Computed properties of BeCu3O4 (Cm)

This crystal was modelled from BeZn3O4 (Cm; itself made from ZnO by substitution) by replacing Zn by Cu.

How was it computed?
Structure relaxed by PBE in the program VASP. Relaxed separately: the machine-learned potential MACE-MPA-0.

Computing times, on virtual CPUs of a shared server
Method | k-points | One run
PBE (VASP) | 12×8×12 | 5.9 min on 8 CPUs
MACE-MPA-0 | n/a | under 1 s on 1 CPU
One run is the wall time to compute the 8-atom cell from scratch, at fixed geometry with those k-points, plus any analysis of its bands, orbitals and charges, which differs between methods.

PBE often misses the gap of magnetic compounds like this one. Bulk BeCu3O4 was computed with parallel spins. At its relaxed geometry under PBE, one antiparallel start ends about 20 meV per magnetic atom higher, and no other order was tried.

What does the calculation predict?
Property | Method and value
Formation energy (eV/atom) | PBE gives −0.957, MACE-MPA-0 gives −1.069
Spin moment per atom (μB) | PBE gives 0.28
Volume per atom (Å³) | PBE gives 10.20, MACE-MPA-0 gives 10.18
Bulk modulus (GPa) | MACE-MPA-0 gives 140

It has no band gap in PBE, and the states at the Fermi level are mainly Cu d and O p. Local-orbital LDA in the program SIESTA disagrees on the spin moment per atom, giving 0.00 μB.

What is known of its stability?
At 0 K, MACE-MPA-0 finds no imaginary vibration in a supercell of 32 atoms.

Where are the atoms?
{"space_group": "Cm (No. 8)", "abc_angstrom": [11.5, 2.951, 5.387], "angles": [90, 116.73, 90], "sites": [["Be", "2a", 0.5024, 0, 0.1621], ["O", "2a", 0.0485, 0, 0.3411], ["O", "2a", 0.3424, 0, 0.003], ["O", "2a", 0.5594, 0, 0.931], ["O", "2a", 0.8085, 0, 0.4733], ["Cu", "2a", 0.2342, 0, 0.6041], ["Cu", "2a", 0.7462, 0, 0.0681], ["Cu", "2a", 0.9979, 0, 0.6566]]}